Relaxed structures: TiPtS2Se2

In TiPtS2Se2, every Ti atom was replaced by V, Zr or Hf. Each began in the structure of TiPtS2Se2, and the atoms and the lattice relaxed within its symmetry.

VPtS2Se2 (P-3m1), spin-polarized, unstable to distortion according to a learned potential, relaxed in rev-vdW-DF2 (VASP):
{"group": "P-3m1", "cell": {"a": 3.555, "c": 10.615}, "sites": [["Pt", "1a", 0, 0, 0], ["S", "2d", "1/3", "2/3", 0.3776], ["Se", "2d", "1/3", "2/3", 0.866], ["V", "1b", 0, 0, 0.5]]}

VPtS2Se2 (P-3m1), spin-polarized, unstable to distortion according to a learned potential, relaxed in r2SCAN+rVV10 (VASP):
{"group": "P-3m1", "cell": {"a": 3.557, "c": 10.7}, "sites": [["Pt", "1a", 0, 0, 0], ["S", "2d", "1/3", "2/3", 0.3788], ["Se", "2d", "1/3", "2/3", 0.8695], ["V", "1b", 0, 0, 0.5]]}

ZrPtS2Se2 (P-3m1), relaxed in rev-vdW-DF2 (VASP):
{"group": "P-3m1", "cell": {"a": 3.693, "c": 11.271}, "sites": [["Pt", "1a", 0, 0, 0], ["S", "2d", "1/3", "2/3", 0.3715], ["Se", "2d", "1/3", "2/3", 0.8812], ["Zr", "1b", 0, 0, 0.5]]}

ZrPtS2Se2 (P-3m1), relaxed in r2SCAN+rVV10 (VASP):
{"group": "P-3m1", "cell": {"a": 3.689, "c": 11.447}, "sites": [["Pt", "1a", 0, 0, 0], ["S", "2d", "1/3", "2/3", 0.3742], ["Se", "2d", "1/3", "2/3", 0.8844], ["Zr", "1b", 0, 0, 0.5]]}

HfPtS2Se2 (P-3m1), relaxed in rev-vdW-DF2 (VASP):
{"group": "P-3m1", "cell": {"a": 3.672, "c": 11.408}, "sites": [["Hf", "1b", 0, 0, 0.5], ["Pt", "1a", 0, 0, 0], ["S", "2d", "1/3", "2/3", 0.3747], ["Se", "2d", "1/3", "2/3", 0.8815]]}

ZrPtS2Se2 (P-3m1), held on the lattice of TiPtS2Se2, relaxed in rev-vdW-DF2 (VASP):
{"group": "P-3m1", "cell": {"a": 3.584, "c": 10.963}, "sites": [["Pt", "1a", 0, 0, 0], ["S", "2d", "1/3", "2/3", 0.3635], ["Se", "2d", "1/3", "2/3", 0.8733], ["Zr", "1b", 0, 0, 0.5]]}

ZrPtS2Se2 (P-3m1), held on the lattice of TiPtS2Se2, relaxed in r2SCAN+rVV10 (VASP):
{"group": "P-3m1", "cell": {"a": 3.575, "c": 11.288}, "sites": [["Pt", "1a", 0, 0, 0], ["S", "2d", "1/3", "2/3", 0.3684], ["Se", "2d", "1/3", "2/3", 0.8779], ["Zr", "1b", 0, 0, 0.5]]}
